Relaxed structures: VSi

The crystal structure of VSi was changed from P213 to rocksalt or NiAs type. The composition was held, and the atoms and the lattice relaxed within each structure's symmetry.

VSi (P213), relaxed in AM05 (Quantum ESPRESSO):
{"group": "P2_13", "cell": {"a": 4.687}, "sites": [["Si", "4a", 0.0974, 0.5974, 0.9026], ["V", "4a", 0.1106, 0.1106, 0.1106]]}

VSi (P213), relaxed in OFR2 (VASP):
{"group": "P2_13", "cell": {"a": 4.701}, "sites": [["Si", "4a", 0.0972, 0.5972, 0.9028], ["V", "4a", 0.1113, 0.1113, 0.1113]]}

VSi (P213), relaxed in MS2 (VASP):
{"group": "P2_13", "cell": {"a": 4.714}, "sites": [["Si", "4a", 0.097, 0.597, 0.903], ["V", "4a", 0.112, 0.112, 0.112]]}

VSi (Fm-3m), unstable to distortion according to a learned potential, relaxed in r2SCAN (our DFT code):
{"group": "Fm-3m", "cell": {"a": 4.868}, "sites": [["Si", "4b", 0, 0, 0.5], ["V", "4a", 0, 0, 0]]}

VSi (Fm-3m), unstable to distortion according to a learned potential, relaxed in PBEsol (GPAW):
{"group": "Fm-3m", "cell": {"a": 4.849}, "sites": [["Si", "4b", 0, 0, 0.5], ["V", "4a", 0, 0, 0]]}

VSi (Fm-3m), unstable to distortion according to a learned potential, relaxed in AM05 (Quantum ESPRESSO):
{"group": "Fm-3m", "cell": {"a": 4.827}, "sites": [["Si", "4b", 0, 0, 0.5], ["V", "4a", 0, 0, 0]]}

VSi (Fm-3m), unstable to distortion according to a learned potential, relaxed in OFR2 (VASP):
{"group": "Fm-3m", "cell": {"a": 4.858}, "sites": [["Si", "4b", 0, 0, 0.5], ["V", "4a", 0, 0, 0]]}

VSi (Fm-3m), unstable to distortion according to a learned potential, relaxed in MS2 (VASP):
{"group": "Fm-3m", "cell": {"a": 4.858}, "sites": [["Si", "4b", 0, 0, 0.5], ["V", "4a", 0, 0, 0]]}
